Relaxed structures: MgCdZn2TeSe3

In MgCdZn2TeSe3, every Mg atom was replaced by Be or Hg. Each began in the structure of MgCdZn2TeSe3, and the atoms and the lattice relaxed within its symmetry.

BeCdZn2TeSe3 (Pm), relaxed in PBEsol (GPAW):
{"group": "Pm", "cell": {"a": 6.977, "b": 4.039, "c": 13.59, "beta": 99.97}, "sites": [["Be", "1a", 0.111, 0, 0.3787], ["Be", "1b", 0.6435, 0.5, 0.3802], ["Cd", "1a", 0.643, 0, 0.8886], ["Cd", "1b", 0.1144, 0.5, 0.8807], ["Se", "1a", 0.1755, 0, 0.5437], ["Se", "1a", 0.6981, 0, 0.082], ["Se", "1a", 0.9306, 0, 0.7922], ["Se", "1b", 0.1861, 0.5, 0.0754], ["Se", "1b", 0.6878, 0.5, 0.5463], ["Se", "1b", 0.9426, 0.5, 0.3286], ["Te", "1a", 0.4426, 0, 0.3264], ["Te", "1b", 0.4316, 0.5, 0.7913], ["Zn", "1a", 0.3757, 0, 0.1323], ["Zn", "1a", 0.8685, 0, 0.611], ["Zn", "1b", 0.3674, 0.5, 0.5977], ["Zn", "1b", 0.8817, 0.5, 0.1449]]}

BeCdZn2TeSe3 (Pm), relaxed in r2SCAN (VASP):
{"group": "Pm", "cell": {"a": 7.028, "b": 4.069, "c": 13.71, "beta": 100.05}, "sites": [["Be", "1a", 0.1115, 0, 0.3797], ["Be", "1b", 0.6443, 0.5, 0.3808], ["Cd", "1a", 0.6433, 0, 0.8891], ["Cd", "1b", 0.1136, 0.5, 0.8803], ["Se", "1a", 0.1775, 0, 0.5433], ["Se", "1a", 0.6963, 0, 0.0828], ["Se", "1a", 0.9295, 0, 0.7911], ["Se", "1b", 0.1839, 0.5, 0.0755], ["Se", "1b", 0.6897, 0.5, 0.546], ["Se", "1b", 0.9422, 0.5, 0.3286], ["Te", "1a", 0.4425, 0, 0.3261], ["Te", "1b", 0.4313, 0.5, 0.7907], ["Zn", "1a", 0.3732, 0, 0.1326], ["Zn", "1a", 0.8709, 0, 0.6106], ["Zn", "1b", 0.3701, 0.5, 0.5973], ["Zn", "1b", 0.8801, 0.5, 0.1456]]}

HgCdZn2TeSe3 (Pm), relaxed in HSE06 (VASP):
{"group": "Pm", "cell": {"a": 7.365, "b": 4.259, "c": 14.272, "beta": 99.99}, "sites": [["Cd", "1a", 0.6423, 0, 0.8839], ["Cd", "1b", 0.1131, 0.5, 0.8785], ["Hg", "1a", 0.1167, 0, 0.3783], ["Hg", "1b", 0.6388, 0.5, 0.386], ["Se", "1a", 0.1847, 0, 0.5677], ["Se", "1a", 0.695, 0, 0.072], ["Se", "1a", 0.9357, 0, 0.8028], ["Se", "1b", 0.1845, 0.5, 0.0673], ["Se", "1b", 0.6946, 0.5, 0.5736], ["Se", "1b", 0.9336, 0.5, 0.3027], ["Te", "1a", 0.4351, 0, 0.3015], ["Te", "1b", 0.434, 0.5, 0.8028], ["Zn", "1a", 0.3715, 0, 0.1138], ["Zn", "1a", 0.8754, 0, 0.6265], ["Zn", "1b", 0.3702, 0.5, 0.6153], ["Zn", "1b", 0.8749, 0.5, 0.1272]]}

HgCdZn2TeSe3 (Pm), relaxed in PBEsol (GPAW):
{"group": "Pm", "cell": {"a": 7.282, "b": 4.207, "c": 14.147, "beta": 99.97}, "sites": [["Cd", "1a", 0.6425, 0, 0.8842], ["Cd", "1b", 0.113, 0.5, 0.8791], ["Hg", "1a", 0.1175, 0, 0.3795], ["Hg", "1b", 0.6406, 0.5, 0.3872], ["Se", "1a", 0.1851, 0, 0.5691], ["Se", "1a", 0.6944, 0, 0.0717], ["Se", "1a", 0.9356, 0, 0.8026], ["Se", "1b", 0.184, 0.5, 0.0672], ["Se", "1b", 0.6948, 0.5, 0.5751], ["Se", "1b", 0.9331, 0.5, 0.3007], ["Te", "1a", 0.4346, 0, 0.2997], ["Te", "1b", 0.4335, 0.5, 0.8029], ["Zn", "1a", 0.3708, 0, 0.1125], ["Zn", "1a", 0.8759, 0, 0.6269], ["Zn", "1b", 0.3705, 0.5, 0.6161], ["Zn", "1b", 0.874, 0.5, 0.1255]]}

HgCdZn2TeSe3 (Pm), relaxed in r2SCAN (VASP):
{"group": "Pm", "cell": {"a": 7.331, "b": 4.242, "c": 14.267, "beta": 100.0}, "sites": [["Cd", "1a", 0.6428, 0, 0.8845], ["Cd", "1b", 0.1128, 0.5, 0.879], ["Hg", "1a", 0.1179, 0, 0.3788], ["Hg", "1b", 0.6407, 0.5, 0.3877], ["Se", "1a", 0.1841, 0, 0.5683], ["Se", "1a", 0.6948, 0, 0.0722], ["Se", "1a", 0.9353, 0, 0.8017], ["Se", "1b", 0.1842, 0.5, 0.0675], ["Se", "1b", 0.6944, 0.5, 0.575], ["Se", "1b", 0.9332, 0.5, 0.3007], ["Te", "1a", 0.4359, 0, 0.3003], ["Te", "1b", 0.4334, 0.5, 0.802], ["Zn", "1a", 0.371, 0, 0.1136], ["Zn", "1a", 0.8755, 0, 0.6267], ["Zn", "1b", 0.3691, 0.5, 0.6154], ["Zn", "1b", 0.8748, 0.5, 0.1266]]}
